Crystal record: BaZrSe2 (P63/mmc)

BaZrSe2 was modelled from MgZrSe2 (P63/mmc) by replacing Mg by Ba.

Method
Structure relaxed by r2SCAN in the program VASP. Also run on that structure: revTPSS (VASP). Relaxed separately: PBEsol (VASP) and the machine-learned potential SevenNet-l3i5.

Computing times, on virtual CPUs of a shared AMD EPYC server
Method | k-points | One run
r2SCAN (VASP) | 12×12×3 | not given
r2SCAN (GPAW) | 12×12×3 | 3.5 min on 8 CPUs
PBEsol (VASP) | 12×12×3 | not given
revTPSS (VASP) | 12×12×3 | not given
MS1 (VASP) | 12×12×3 | not given
N12-SX (VASP) | 7×7×2 | not given
HSE06 (VASP) | 7×7×2 | not given
SevenNet-l3i5 | n/a | under 1 s on 1 CPU
One run is the wall time to compute the 8-atom cell from scratch, at fixed geometry with those k-points, plus any analysis of its bands, orbitals and charges, which differs between methods.

The density of states is a broadened average over interpolated bands, and can be 20% or more from the value at the Fermi level itself.

Structure
The crystal is hexagonal (P63/mmc). Its primitive cell in POSCAR format:
BaZrSe2
1.0
3.8898 0 0
-1.9449 3.3687 0
0 0 16.0359
Ba Se Zr
2 4 2
Direct
0 0 0
0 0 0.5
0.3333 0.6667 0.1463
0.6667 0.3333 0.8537
0.6667 0.3333 0.6463
0.3333 0.6667 0.3537
0 0 0.25
0 0 0.75

Properties
Formation energy (eV/atom): r2SCAN gives −1.646, PBEsol gives −1.501, SevenNet-l3i5 gives −1.399
Volume per atom (Å³): r2SCAN gives 26.27, PBEsol gives 25.13, SevenNet-l3i5 gives 26.69
Bulk modulus (GPa): SevenNet-l3i5 gives 55
Density of states at E_F (states/eV per atom): r2SCAN gives 0.66, PBEsol gives 0.74, revTPSS gives 0.75

It has no band gap in r2SCAN, and the states at the Fermi level are mainly Zr d.

Stability
At 0 K, SevenNet-l3i5 finds no imaginary vibration in a supercell of 32 atoms.